Relaxed structures: Bi6WO12

In Bi6WO12, one O atom in 24 (next to 1 W) was replaced by H, P or S. All runs used one cell of 38 atoms, in which the atoms and the lattice relaxed.

Bi6WO12 (R-3), relaxed in r2SCAN:
{"group": "R-3", "cell": {"a": 10.446, "c": 9.352}, "sites": [["Bi", "18f", 0.0466, 0.2374, 0.6599], ["O", "18f", 0.0393, 0.1994, 0.3861], ["O", "18f", 0.0412, 0.1687, 0.8835], ["W", "3a", 0, 0, 0]]}

Bi6WO12 (R-3), relaxed in HSE06:
{"group": "R-3", "cell": {"a": 10.512, "c": 9.349}, "sites": [["Bi", "18f", 0.046, 0.2327, 0.6622], ["O", "18f", 0.0387, 0.1959, 0.3847], ["O", "18f", 0.0396, 0.1662, 0.8837], ["W", "3a", 0, 0, 0]]}

H substituting for O (next to 1 W) in Bi6WO12 (R-3), 1 in 24, relaxed in PBEsol:
38
Lattice="5.1301 2.9432 -6.1984 -5.2047 3.0167 -6.2253 -0.0265 6.0006 6.231" pbc="T T T"
O 1.206 4.446 -8.765
O -1.952 5.611 -8.775
O 0.598 7.842 -8.78
O -1.341 7.479 -6.753
O -0.717 4.11 -6.682
O 1.823 6.318 -6.707
Bi 1.454 4.171 -6.433
Bi -2.346 5.56 -6.303
Bi 0.694 8.157 -6.295
O -3.601 3.373 -5.151
O 4.068 4.084 -5.104
O -0.57 10.397 -5.106
O 1.079 4.795 -4.187
O -1.628 5.644 -4.133
O 0.325 7.553 -4.104
Bi 0.764 2.146 -3.212
W 0.032 5.9 -3.188
Bi -3.77 7.24 -3.2
Bi 2.81 8.536 -3.177
Bi -2.901 3.458 -3.04
Bi 3.663 4.706 -2.984
Bi -0.883 9.786 -3.017
O -0.596 4.578 -1.969
O 1.471 6.394 -2.018
H -1.08 7.157 -1.928
O 0.509 1.495 -1.101
O 3.561 8.585 -1.07
O -4.113 7.778 -1.048
W -5.22 9.008 0.008
Bi -0.836 3.822 0.123
Bi 2.224 6.393 0.099
Bi -1.542 7.775 0.109
O 1.221 4.475 0.532
O -1.953 5.639 0.548
O 0.619 7.842 0.522
O -0.692 4.15 2.593
O 1.842 6.353 2.576
O -1.326 7.53 2.562

P substituting for O (next to 1 W) in Bi6WO12 (R-3), 1 in 24, spin-polarized, relaxed in PBEsol:
38
Lattice="5.0958 2.9009 -6.2633 -5.366 3.1112 -6.387 -0.0467 5.9795 6.3089" pbc="T T T"
O 1.084 4.464 -9.011
O 0.408 7.846 -8.98
O -2.14 5.675 -8.827
O 1.745 6.4 -7.009
O -0.789 4.218 -6.889
O -1.465 7.586 -6.759
Bi 1.42 4.168 -6.548
Bi 0.606 8.195 -6.46
Bi -2.395 5.67 -6.43
W 5.007 2.906 -6.264
O -0.98 10.406 -5.279
O -4.011 3.329 -5.222
O 3.894 4.122 -5.193
O -1.525 5.504 -4.365
O 0.489 7.354 -4.391
O 1.175 4.623 -4.301
W 0.085 5.793 -3.356
Bi -4.004 7.362 -3.34
Bi 2.669 8.455 -3.217
Bi 0.764 2.153 -3.15
Bi -3.07 3.518 -3.096
Bi 3.625 4.716 -3.089
Bi -1.075 9.899 -3.076
O 1.47 6.294 -2.157
O -0.547 4.459 -2.146
P -1.519 7.314 -2.076
O -4.65 7.905 -1.277
O 0.453 1.497 -1.025
O 3.261 8.566 -0.975
Bi -0.885 3.921 0.093
Bi 2.209 6.431 0.121
Bi -1.56 7.982 0.412
O 1.16 4.495 0.488
O -1.986 5.763 0.608
O 0.617 7.976 0.638
O -0.919 4.036 2.539
O 1.871 6.359 2.581
O -1.261 7.382 2.849

S substituting for O (next to 1 W) in Bi6WO12 (R-3), 1 in 24, relaxed in PBEsol:
38
Lattice="5.0678 2.9022 -6.2532 -5.3639 3.1034 -6.4025 -0.0263 5.9718 6.3107" pbc="T T T"
O 1.101 4.465 -8.971
O 0.382 7.827 -8.967
O -2.181 5.676 -8.823
O 1.741 6.402 -6.997
O -0.831 4.168 -6.93
O -1.458 7.551 -6.745
Bi 1.393 4.15 -6.569
Bi 0.594 8.177 -6.452
Bi -2.417 5.631 -6.447
W 5.002 2.912 -6.247
O -3.945 3.37 -5.274
O -0.938 10.465 -5.321
O 3.912 4.165 -5.167
O -1.53 5.465 -4.359
O 0.456 7.353 -4.367
O 1.163 4.649 -4.279
Bi -4.02 7.346 -3.411
W 0.057 5.78 -3.346
Bi 2.666 8.453 -3.207
Bi 0.76 2.171 -3.11
Bi -3.048 3.529 -3.097
Bi 3.609 4.701 -3.062
Bi -1.062 9.857 -3.054
O -0.52 4.361 -2.164
O 1.4 6.305 -2.109
S -1.575 7.211 -2.055
O -4.596 7.99 -1.341
O 0.441 1.599 -1.016
O 3.264 8.64 -0.975
Bi -0.873 3.86 0.052
Bi 2.194 6.423 0.117
Bi -1.561 7.879 0.419
O 1.147 4.509 0.497
O 0.602 7.938 0.539
O -1.981 5.707 0.661
O -0.85 4.051 2.6
O 1.862 6.344 2.567
O -1.256 7.404 2.774
